Tetragonal TbFe4Ni6Si2 from first principles

The starting structure is that of DyNi10Si2 (P4/nmm), with Dy replaced by Tb, and the Ni on one of its sites replaced by Fe.

VASP relaxed the atoms and the lattice in PBE, with PBE PAW potentials (Si, Fe_pv, Ni_pv, Tb_3), a 520 eV cutoff, Gaussian smearing of 0.1 eV and 3×3×6 k-points along the computed cell's own vectors. The spins are collinear and spin–orbit coupling is left out, so no moment has an orbital part. An atom's moment is the part within a sphere round it, so the atoms' moments needn't add up to the cell's. In a test, such moments on V to Ni lay typically 0.2 to 0.4 μB from measured ordered moments.

Computing times, on virtual CPUs of a shared server
Method | k-points | Work | Runs | Total CPU time
PBE (VASP) | 3×3×6 | 1 cell of 26 atoms, relaxed | 2 | 83 min
A total includes any relaxation, mostly from another method's geometry, and further runs for band edges, spin states, other properties or references, whose cells and meshes can differ.

The 4f electrons of Tb are frozen in the core, as in Tb³⁺, so no computed moment includes theirs. By Hund's rules the free ion has 9 μB, from spin and orbit together, and a crystal's field can lower that. The PBE formation energy is against the pure elements, each relaxed by the same method, and has no fitted corrections. In a test on known compounds, such values lay typically 0.05 eV per atom from measured enthalpies, and over 0.18 in one case of ten. It doesn't show whether the crystal is stable against other compounds.

The crystal is tetragonal, P4/nmm (No. 129, origin choice 1), with a = 8.233 Å, c = 4.727 Å. These and the sites are of the conventional cell, and the computed one has 26 atoms.

Element | Site | Position | Spin moment in PBE, without the 4f electrons of Tb (μB)
Si | 4e | 1/4, 1/4, 1/2 | −0.04
Fe | 8i | 0.2797, 0, 0.2574 | 2.24
Ni | 4d | 1/4, 1/4, 0 | 0.37
Ni | 8i | 0, 0.1460, 0.2485 | 0.42
Tb | 2c | 0, 1/2, 0.2391 | −0.20

Net spin moment of the 26-atom cell, without the 4f electrons of Tb: PBE gives 21.53 μB
Formation energy: PBE gives −0.305 eV/atom
Volume: PBE gives 12.32 Å³ per atom

In PBE the state given has parallel spins, and no gap or one of under 0.1 eV. Its spins started with sizes of 3 μB on Fe and 1.5 μB on Ni. The crystal was relaxed from a start with parallel spins. No other order was tried, so the true one is left open. The relaxation kept the symmetry of the atoms and their starting spins. Any distortions of under 0.02 Å were then averaged out.